Relaxed structures: MoSeTe

In MoSeTe, every Mo atom was replaced by V, Zr or W. Each began in the structure of MoSeTe, and the atoms and the lattice relaxed within its symmetry.

ZrSeTe (R3m), relaxed in PBE+D3(BJ) (GPAW) (doubtful):
{"group": "R3m", "cell": {"a": 3.751, "c": 19.794}, "sites": [["Se", "3a", 0, 0, 0.2471], ["Te", "3a", 0, 0, 0.426], ["Zr", "3a", 0, 0, 0.6606]]}

ZrSeTe (R3m), held on the lattice of MoSeTe, relaxed in PBE+D3(BJ) (GPAW):
{"group": "R3m", "cell": {"a": 3.391, "c": 19.688}, "sites": [["Se", "3a", 0, 0, 0.2389], ["Te", "3a", 0, 0, 0.4351], ["Zr", "3a", 0, 0, 0.6597]]}
